Relaxed structures: LaY2Ag3

In LaY2Ag3, a fraction x of the Ag atoms was replaced by Li. Every composition used one cell of 12 atoms with 6 of these sites, and the atoms and the lattice relaxed.

LaY2Ag3 (P4/mmm), relaxed in r2SCAN (VASP):
{"group": "P4/mmm", "cell": {"a": 3.661, "c": 11.199}, "sites": [["Ag", "1d", 0.5, 0.5, 0.5], ["Ag", "2h", 0.5, 0.5, 0.1878], ["La", "1a", 0, 0, 0], ["Y", "2g", 0, 0, 0.3393]]}

LaY2Ag3 (P4/mmm), relaxed in PBEsol (VASP):
{"group": "P4/mmm", "cell": {"a": 3.604, "c": 11.091}, "sites": [["Ag", "1d", 0.5, 0.5, 0.5], ["Ag", "2h", 0.5, 0.5, 0.1879], ["La", "1a", 0, 0, 0], ["Y", "2g", 0, 0, 0.3392]]}

LaY2Ag3 (P4/mmm), relaxed in BEEF-vdW (VASP):
{"group": "P4/mmm", "cell": {"a": 3.696, "c": 11.352}, "sites": [["Ag", "1d", 0.5, 0.5, 0.5], ["Ag", "2h", 0.5, 0.5, 0.1872], ["La", "1a", 0, 0, 0], ["Y", "2g", 0, 0, 0.3396]]}

La2Y4LiAg5 (I4/mmm), relaxed in PBEsol (VASP):
{"group": "I4/mmm", "cell": {"a": 5.12, "c": 22.125}, "sites": [["Ag", "2a", 0, 0, 0], ["Ag", "4e", 0, 0, 0.1578], ["Ag", "4e", 0, 0, 0.3472], ["La", "4d", 0, 0.5, 0.25], ["Li", "2b", 0, 0, 0.5], ["Y", "8g", 0, 0.5, 0.0817]]}

La2Y4LiAg5 (I4/mmm), relaxed in BEEF-vdW (VASP):
{"group": "I4/mmm", "cell": {"a": 5.246, "c": 22.595}, "sites": [["Ag", "2a", 0, 0, 0], ["Ag", "4e", 0, 0, 0.1577], ["Ag", "4e", 0, 0, 0.3466], ["La", "4d", 0, 0.5, 0.25], ["Li", "2b", 0, 0, 0.5], ["Y", "8g", 0, 0.5, 0.0807]]}

LaY2Li2Ag (I4mm), relaxed in r2SCAN (VASP):
{"group": "I4mm", "cell": {"a": 5.224, "c": 22.974}, "sites": [["Ag", "2a", 0, 0, 0.0968], ["Ag", "2a", 0, 0, 0.748], ["La", "4b", 0, 0.5, 0.0039], ["Li", "2a", 0, 0, 0.2484], ["Li", "2a", 0, 0, 0.4099], ["Li", "2a", 0, 0, 0.5897], ["Li", "2a", 0, 0, 0.9089], ["Y", "4b", 0, 0.5, 0.1696], ["Y", "4b", 0, 0.5, 0.3257]]}

LaY2Li2Ag (I4mm), relaxed in PBEsol (VASP):
{"group": "I4mm", "cell": {"a": 5.138, "c": 22.598}, "sites": [["Ag", "2a", 0, 0, 0.0965], ["Ag", "2a", 0, 0, 0.748], ["La", "4b", 0, 0.5, 0.0033], ["Li", "2a", 0, 0, 0.2485], ["Li", "2a", 0, 0, 0.4104], ["Li", "2a", 0, 0, 0.589], ["Li", "2a", 0, 0, 0.9099], ["Y", "4b", 0, 0.5, 0.1694], ["Y", "4b", 0, 0.5, 0.3262]]}

LaY2Li2Ag (I4mm), relaxed in BEEF-vdW (VASP):
{"group": "I4mm", "cell": {"a": 5.247, "c": 22.813}, "sites": [["Ag", "2a", 0, 0, 0.0955], ["Ag", "2a", 0, 0, 0.7486], ["La", "4b", 0, 0.5, 0.001], ["Li", "2a", 0, 0, 0.2499], ["Li", "2a", 0, 0, 0.4091], ["Li", "2a", 0, 0, 0.5895], ["Li", "2a", 0, 0, 0.9091], ["Y", "4b", 0, 0.5, 0.1698], ["Y", "4b", 0, 0.5, 0.3283]]}

La2Y4Li5Ag (I4/mmm), relaxed in PBEsol (VASP):
{"group": "I4/mmm", "cell": {"a": 5.146, "c": 22.906}, "sites": [["Ag", "2b", 0, 0, 0.5], ["La", "4d", 0, 0.5, 0.25], ["Li", "2a", 0, 0, 0], ["Li", "4e", 0, 0, 0.1594], ["Li", "4e", 0, 0, 0.3391], ["Y", "8g", 0, 0.5, 0.0768]]}

LaY2Li3 (P4/mmm), relaxed in r2SCAN (VASP):
{"group": "P4/mmm", "cell": {"a": 3.769, "c": 11.586}, "sites": [["La", "1a", 0, 0, 0], ["Li", "1d", 0.5, 0.5, 0.5], ["Li", "2h", 0.5, 0.5, 0.178], ["Y", "2g", 0, 0, 0.3401]]}

LaY2Li3 (P4/mmm), relaxed in PBEsol (VASP):
{"group": "P4/mmm", "cell": {"a": 3.715, "c": 11.217}, "sites": [["La", "1a", 0, 0, 0], ["Li", "1d", 0.5, 0.5, 0.5], ["Li", "2h", 0.5, 0.5, 0.1753], ["Y", "2g", 0, 0, 0.338]]}

LaY2Li3 (P4/mmm), relaxed in BEEF-vdW (VASP):
{"group": "P4/mmm", "cell": {"a": 3.758, "c": 11.327}, "sites": [["La", "1a", 0, 0, 0], ["Li", "1d", 0.5, 0.5, 0.5], ["Li", "2h", 0.5, 0.5, 0.1776], ["Y", "2g", 0, 0, 0.3389]]}
